Relaxed structures: TaPt4

One point defect at a time was put into TaPt4: Ta vacancy; N interstitial. The perfect cell has 30 atoms. Its lattice was held, and the atoms relaxed.

TaPt4 (C2/m), relaxed in r2SCAN:
{"group": "C2/m", "cell": {"a": 8.909, "b": 3.925, "c": 6.3, "beta": 135.0}, "sites": [["Pt", "4i", 0.1021, 0.5, 0.3986], ["Pt", "4i", 0.2038, 0, 0.8059], ["Ta", "2a", 0, 0, 0]]}

TaPt4 (started in C2/m), relaxed in PBEsol (doubtful: it relaxed to a cell whose proportions differ from the given one's by over 8%):
{"group": "I4/m", "cell": {"a": 6.261, "c": 3.913}, "sites": [["Pt", "8h", 0.1019, 0.2966, 0.5], ["Ta", "2a", 0, 0, 0]]}

A neutral Ta vacancy in TaPt4 (C2/m), 30-atom cell, relaxed in r2SCAN:
{"group": "C2/m", "cell": {"a": 8.909, "b": 11.776, "c": 8.909, "beta": 90.0}, "sites": [["Pt", "4i", 0.0937, 0, 0.7072], ["Pt", "4i", 0.1013, 0.5, 0.1967], ["Pt", "4i", 0.1965, 0.5, 0.8986], ["Pt", "4i", 0.1972, 0, 0.4049], ["Pt", "8j", 0.0955, 0.3337, 0.6976], ["Pt", "8j", 0.1014, 0.1684, 0.1996], ["Pt", "8j", 0.1983, 0.1676, 0.9037], ["Pt", "8j", 0.2011, 0.3338, 0.4011], ["Ta", "2d", 0, 0.5, 0.5], ["Ta", "4g", 0, 0.3319, 0], ["Ta", "4h", 0, 0.1664, 0.5]]}

A neutral Ta vacancy in TaPt4 (C2/m), 30-atom cell, relaxed in PBEsol (doubtful: it relaxed to a cell whose proportions differ from the given one's by over 8%):
{"group": "C2/m", "cell": {"a": 8.855, "b": 11.738, "c": 8.855, "beta": 90.0}, "sites": [["Pt", "4i", 0.0947, 0, 0.7058], ["Pt", "4i", 0.101, 0.5, 0.1968], ["Pt", "4i", 0.1978, 0, 0.4045], ["Pt", "4i", 0.1983, 0.5, 0.8986], ["Pt", "8j", 0.0962, 0.3335, 0.6984], ["Pt", "8j", 0.1012, 0.1681, 0.1993], ["Pt", "8j", 0.1982, 0.1671, 0.9036], ["Pt", "8j", 0.2006, 0.3335, 0.4007], ["Ta", "2d", 0, 0.5, 0.5], ["Ta", "4g", 0, 0.3322, 0], ["Ta", "4h", 0, 0.1664, 0.5]]}

A neutral N interstitial in TaPt4 (C2/m), 30-atom cell, relaxed in r2SCAN:
{"group": "C2/m", "cell": {"a": 8.909, "b": 11.776, "c": 8.909, "beta": 90.0}, "sites": [["N", "2a", 0, 0, 0], ["Pt", "4i", 0.0945, 0.5, 0.6973], ["Pt", "4i", 0.1071, 0, 0.2161], ["Pt", "4i", 0.1964, 0.5, 0.4054], ["Pt", "4i", 0.217, 0, 0.8933], ["Pt", "8j", 0.096, 0.3317, 0.2007], ["Pt", "8j", 0.0972, 0.1666, 0.6984], ["Pt", "8j", 0.1989, 0.3325, 0.9022], ["Pt", "8j", 0.2, 0.1675, 0.4048], ["Ta", "2b", 0, 0.5, 0], ["Ta", "2c", 0, 0, 0.5], ["Ta", "4g", 0, 0.173, 0], ["Ta", "4h", 0, 0.3327, 0.5]]}

A neutral N interstitial in TaPt4 (C2/m), 30-atom cell, relaxed in PBEsol (doubtful: it relaxed to a cell whose proportions differ from the given one's by over 8%):
{"group": "C2/m", "cell": {"a": 8.855, "b": 11.738, "c": 8.855, "beta": 90.0}, "sites": [["N", "2a", 0, 0, 0], ["Pt", "4i", 0.0947, 0.5, 0.6975], ["Pt", "4i", 0.1069, 0, 0.2147], ["Pt", "4i", 0.1969, 0.5, 0.4053], ["Pt", "4i", 0.2155, 0, 0.8935], ["Pt", "8j", 0.0966, 0.332, 0.2009], ["Pt", "8j", 0.0974, 0.1667, 0.6982], ["Pt", "8j", 0.1987, 0.3326, 0.902], ["Pt", "8j", 0.2001, 0.1674, 0.4042], ["Ta", "2b", 0, 0.5, 0], ["Ta", "2c", 0, 0, 0.5], ["Ta", "4g", 0, 0.1733, 0], ["Ta", "4h", 0, 0.3328, 0.5]]}
